Relaxed structures: BaIrO3

Films of BaIrO3 were cut with (10-10) or (11-20) faces. Each has the bulk's composition, and bare surfaces. Indices refer to the conventional cell of the ordered crystal (P63mc). The in-plane lattice was held at the bulk's, and all atoms relaxed.

BaIrO3 (P63mc), relaxed in r2SCAN:
{"group": "P6_3mc", "cell": {"a": 5.779, "c": 5.094}, "sites": [["Ba", "2b", "1/3", "2/3", 0.0222], ["Ir", "2a", 0, 0, 0.3305], ["O", "6c", 0.1574, 0.3148, 0.5815]]}

BaIrO3 (P63mc), relaxed in PBEsol:
{"group": "P6_3mc", "cell": {"a": 5.713, "c": 5.138}, "sites": [["Ba", "2b", "1/3", "2/3", 0.0012], ["Ir", "2a", 0, 0, 0.3356], ["O", "6c", 0.1574, 0.3149, 0.5868]]}

BaIrO3 (P63mc), relaxed in r2SCAN+D3(BJ):
{"group": "P6_3mc", "cell": {"a": 5.74, "c": 5.072}, "sites": [["Ba", "2b", "1/3", "2/3", 0.0337], ["Ir", "2a", 0, 0, 0.3278], ["O", "6c", 0.1586, 0.3173, 0.5786]]}

The (10-10) surface of BaIrO3 (P63mc), 9.9 Å film, relaxed in r2SCAN:
20
Lattice="5.7781 0 0 0 5.0935 0 0 0 21.2339" pbc="T T F"
O 2.889 2.147 6.552
Ba 0 2.427 6.705
O 1.462 4.673 7.409
O 4.316 4.673 7.409
Ir 2.889 0.856 8.083
Ir 2.889 3.418 8.106
O 1.488 2.125 8.848
O 4.29 2.125 8.848
O 2.889 4.695 9.679
Ba 0 4.976 9.849
Ba 2.889 2.429 11.385
O 0 2.148 11.555
O 1.401 4.672 12.386
O 4.378 4.672 12.386
Ir 0 0.872 13.128
Ir 0 3.402 13.151
O 1.427 2.126 13.825
O 4.351 2.126 13.825
Ba 2.889 4.974 14.529
O 0 4.694 14.682

The (10-10) surface of BaIrO3 (P63mc), 9.9 Å film, relaxed in PBEsol:
20
Lattice="5.7124 0 0 0 5.1369 0 0 0 21.2339" pbc="T T F"
O 2.856 2.145 6.598
Ba 0 2.551 6.756
O 1.443 4.685 7.459
O 4.27 4.685 7.459
Ir 2.856 0.841 8.109
Ir 2.856 3.42 8.144
O 1.463 2.115 8.863
O 4.249 2.115 8.863
O 2.856 4.716 9.69
Ba 0 5.117 9.861
Ba 2.856 2.548 11.373
O 0 2.147 11.544
O 1.393 4.683 12.371
O 4.319 4.683 12.371
Ir 0 0.852 13.09
Ir 0 3.41 13.125
O 1.413 2.117 13.774
O 4.299 2.117 13.774
Ba 2.856 5.12 14.478
O 0 4.714 14.636

The (10-10) surface of BaIrO3 (P63mc), 9.9 Å film, relaxed in r2SCAN+D3(BJ):
20
Lattice="5.7409 0 0 0 5.0722 0 0 0 21.2339" pbc="T T F"
O 2.87 2.147 6.557
Ba 0 2.373 6.708
O 1.447 4.666 7.409
O 4.294 4.666 7.409
Ir 2.87 0.863 8.094
Ir 2.87 3.415 8.113
O 1.471 2.13 8.864
O 4.27 2.13 8.864
O 2.87 4.684 9.691
Ba 0 4.907 9.852
Ba 2.87 2.371 11.382
O 0 2.148 11.543
O 1.399 4.666 12.37
O 4.342 4.666 12.37
Ir 0 0.879 13.121
Ir 0 3.4 13.14
O 1.424 2.13 13.825
O 4.317 2.13 13.825
Ba 2.87 4.909 14.526
O 0 4.683 14.677

The (11-20) surface of BaIrO3 (P63mc), 11.4 Å film, relaxed in r2SCAN:
40
Lattice="5.0935 0 0 0 10.008 0 0 0 24.2368" pbc="T T F"
O 0.036 4.15 6.649
O 2.583 5.858 6.649
O 2.604 3.416 7.942
Ir 1.312 4.984 7.885
Ir 3.859 5.024 7.885
O 0.057 6.592 7.942
Ba 4.719 1.867 7.981
Ba 2.172 8.141 7.981
O 1.804 0.765 9.138
O 4.35 9.243 9.138
O 0.041 4.183 9.241
O 2.588 5.825 9.241
Ir 3.078 0.005 10.556
O 4.346 1.596 10.589
O 1.799 8.412 10.589
Ir 0.531 10.003 10.556
Ba 2.192 3.352 10.779
Ba 4.738 6.656 10.779
O 1.798 0.765 11.95
O 4.345 9.243 11.95
O 4.345 4.239 12.287
O 1.798 5.769 12.287
Ba 4.738 1.652 13.458
Ba 2.192 8.356 13.458
O 1.799 3.408 13.648
O 4.346 6.6 13.648
Ir 0.531 4.999 13.681
Ir 3.078 5.009 13.681
O 2.588 0.821 14.996
O 0.041 9.187 14.996
O 4.35 4.239 15.099
O 1.804 5.769 15.099
O 0.057 1.588 16.295
Ba 2.172 3.137 16.256
Ba 4.719 6.871 16.256
O 2.604 8.42 16.295
Ir 3.859 0.02 16.352
Ir 1.312 9.988 16.352
O 2.583 0.854 17.588
O 0.036 9.154 17.588

The (11-20) surface of BaIrO3 (P63mc), 11.4 Å film, relaxed in PBEsol:
40
Lattice="5.1369 0 0 0 9.8941 0 0 0 24.2368" pbc="T T F"
O 4.752 4.114 6.678
O 2.184 5.78 6.678
Ir 3.463 4.928 7.914
Ir 0.894 4.967 7.914
Ba 5.078 1.866 8.047
O 2.155 3.382 7.968
O 4.724 6.512 7.968
Ba 2.51 8.028 8.047
O 2.093 0.737 9.166
O 4.661 9.157 9.166
O 4.751 4.149 9.272
O 2.183 5.745 9.272
Ir 3.38 0.006 10.577
O 4.661 1.575 10.617
O 2.092 8.319 10.617
Ir 0.811 9.888 10.577
Ba 2.538 3.326 10.787
Ba 5.106 6.568 10.787
O 2.088 0.75 11.96
O 4.656 9.144 11.96
O 4.656 4.197 12.277
O 2.088 5.697 12.277
Ba 5.106 1.621 13.45
Ba 2.538 8.273 13.45
O 2.092 3.372 13.62
O 4.661 6.522 13.62
Ir 0.811 4.941 13.66
Ir 3.38 4.953 13.66
O 2.183 0.798 14.964
O 4.751 9.096 14.964
O 4.661 4.21 15.071
O 2.093 5.684 15.071
Ba 2.51 3.081 16.19
Ba 5.078 6.813 16.19
Ir 0.894 0.02 16.323
O 4.724 1.565 16.269
O 2.155 8.329 16.269
Ir 3.463 9.875 16.323
O 2.184 0.833 17.559
O 4.752 9.061 17.559

The (11-20) surface of BaIrO3 (P63mc), 11.4 Å film, relaxed in r2SCAN+D3(BJ):
40
Lattice="5.0722 0 0 0 9.9435 0 0 0 24.2368" pbc="T T F"
O 0.015 4.118 6.647
O 2.551 5.825 6.647
O 2.571 3.383 7.942
Ir 1.285 4.953 7.886
Ir 3.821 4.991 7.886
O 0.035 6.561 7.942
Ba 4.696 1.843 7.988
Ba 2.16 8.101 7.988
O 1.82 0.766 9.149
O 4.357 9.177 9.149
O 0.02 4.152 9.244
O 2.556 5.791 9.244
Ir 3.089 0.004 10.57
O 4.352 1.597 10.601
O 1.816 8.347 10.601
Ir 0.553 9.939 10.57
Ba 2.174 3.329 10.779
Ba 4.71 6.615 10.779
O 1.816 0.764 11.965
O 4.352 9.179 11.965
O 4.352 4.208 12.271
O 1.816 5.736 12.271
Ba 4.71 1.643 13.458
Ba 2.174 8.3 13.458
O 1.816 3.375 13.636
O 4.352 6.569 13.636
Ir 0.553 4.967 13.667
Ir 3.089 4.976 13.667
O 2.556 0.82 14.992
O 0.02 9.124 14.992
O 4.357 4.206 15.087
O 1.82 5.738 15.087
Ba 2.16 3.129 16.249
Ba 4.696 6.814 16.249
O 0.035 1.589 16.295
O 2.571 8.354 16.295
Ir 3.821 0.019 16.351
Ir 1.285 9.924 16.351
O 2.551 0.854 17.59
O 0.015 9.09 17.59
